Crystal record: TlCdVO4 (Cmcm)

The starting structure is that of NaCdVO4 (Cmcm), with Na replaced by Tl.

VASP relaxed the atoms and the lattice in PBE+U, with PBE PAW potentials (O, V_pv, Cd, Tl_d), a 520 eV cutoff, Gaussian smearing of 0.05 eV, U = 3.25 eV on V d and 5×5×3 k-points along the computed cell's own vectors. r2SCAN was run once at that geometry, with no U, from the same starting spins. The spins are collinear and spin–orbit coupling is left out, so no moment has an orbital part. An atom's moment is the part within a sphere round it, so the atoms' moments needn't add up to the cell's.

Computing times, on virtual CPUs of a shared server
Method | k-points | Work | Runs | Total CPU time
PBE+U (VASP) | 5×5×3 | 1 cell of 14 atoms, relaxed | 5 | 2.2 h
r2SCAN (VASP) | 5×5×3 | 1 cell of 14 atoms, fixed geometry | 1 | 24 min
A total includes any relaxation, mostly from another method's geometry, and further runs for band edges, spin states, other properties or references, whose cells and meshes can differ.

A machine-learned potential finds that the relaxed structure, once disturbed, distorts and gains about 20 meV per atom or more. The PBE+U formation energy is against the pure elements, each relaxed by the same method but with no U on V. It includes the fitted corrections of Wang et al. (2021) that the Materials Project uses: −0.687 eV for each O and −1.700 eV for each V. In a test on known compounds, such values lay typically 0.05 eV per atom from measured enthalpies, and over 0.18 in one case of ten. It doesn't show whether the crystal is stable against other compounds.

The crystal is orthorhombic (Cmcm). Its 14-atom cell in fractional coordinates:
a, b, c = 5.753, 5.753, 7.648 Å; α, β, γ = 90°, 90°, 117.5°
O 0.8089 0.6733 0.25
O 0.1911 0.3267 0.75
O 0.6733 0.8089 0.75
O 0.3267 0.1911 0.25
O 0.2183 0.7817 0.5709
O 0.7817 0.2183 0.0709
O 0.2183 0.7817 0.9291
O 0.7817 0.2183 0.4291
V 0.3259 0.6741 0.75
V 0.6741 0.3259 0.25
Cd 0 0 0.5
Cd 0 0 0
Tl 0.3278 0.6722 0.25
Tl 0.6722 0.3278 0.75

Spin moments in μB, in the same order of atoms:
PBE+U: 0.00 0.00 0.00 0.00 0.00 0.00 0.00 0.00 0.00 0.00 0.00 0.00 0.00 0.00
r2SCAN: 0.00 0.00 0.00 0.00 0.00 0.00 0.00 0.00 0.00 0.00 0.00 0.00 0.00 0.00

Net spin moment of the 14-atom cell: PBE+U gives 0.00 μB, r2SCAN gives 0.01 μB
Formation energy: PBE+U gives −1.835 eV/atom
Volume: PBE+U gives 16.04 Å³ per atom

In PBE+U the state given has no atom with a moment of 0.1 μB or more, and a gap at the computed k-points. Its spins started with sizes of 3 μB on V. The crystal was first relaxed from a start with parallel spins, and two other patterns of signs were then tried at that geometry. Both ended with much the same moments as the first. An order that wasn't tried may lie lower. The relaxation kept the symmetry of the atoms and their starting spins. Any distortions of under 0.02 Å were then averaged out.